Relaxed structures: LuRu2Si2

In LuRu2Si2, one Si atom in 10 was replaced by Ni, Ge or In. All runs used one cell of 25 atoms, in which the atoms and the lattice relaxed.

LuRu2Si2 (I4/mmm), relaxed in PBE:
{"group": "I4/mmm", "cell": {"a": 4.158, "c": 9.473}, "sites": [["Lu", "2a", 0, 0, 0], ["Ru", "4d", 0, 0.5, 0.25], ["Si", "4e", 0, 0, 0.3702]]}

Ni substituting for Si in LuRu2Si2 (I4/mmm), 1 in 10, relaxed in PBE:
{"group": "I4", "cell": {"a": 9.266, "c": 9.492}, "sites": [["Lu", "2a", 0, 0, 0.2019], ["Lu", "8c", 0.0996, 0.7045, 0.6965], ["Ni", "2a", 0, 0, 0.6], ["Ru", "4b", 0, 0.5, 0.4468], ["Ru", "8c", 0.0983, 0.1966, 0.4488], ["Ru", "8c", 0.0997, 0.2003, 0.9516], ["Si", "2a", 0, 0, 0.8305], ["Si", "8c", 0.1004, 0.7002, 0.3279], ["Si", "8c", 0.1015, 0.6978, 0.0687]]}

Ge substituting for Si in LuRu2Si2 (I4/mmm), 1 in 10, relaxed in PBE:
{"group": "I4", "cell": {"a": 9.315, "c": 9.506}, "sites": [["Ge", "2a", 0, 0, 0.5787], ["Lu", "2a", 0, 0, 0.1984], ["Lu", "8c", 0.1002, 0.6982, 0.7006], ["Ru", "4b", 0, 0.5, 0.4489], ["Ru", "8c", 0.1002, 0.201, 0.9511], ["Ru", "8c", 0.1007, 0.2015, 0.4468], ["Si", "2a", 0, 0, 0.8385], ["Si", "8c", 0.1003, 0.6997, 0.3287], ["Si", "8c", 0.1006, 0.699, 0.0694]]}

In substituting for Si in LuRu2Si2 (I4/mmm), 1 in 10, relaxed in PBE:
{"group": "I4", "cell": {"a": 9.38, "c": 9.578}, "sites": [["In", "2a", 0, 0, 0.5924], ["Lu", "2a", 0, 0, 0.2015], ["Lu", "8c", 0.1021, 0.6918, 0.7008], ["Ru", "4b", 0, 0.5, 0.4472], ["Ru", "8c", 0.1, 0.2029, 0.9556], ["Ru", "8c", 0.1028, 0.2057, 0.4371], ["Si", "2a", 0, 0, 0.8581], ["Si", "8c", 0.1018, 0.6976, 0.327], ["Si", "8c", 0.1029, 0.6962, 0.0678]]}
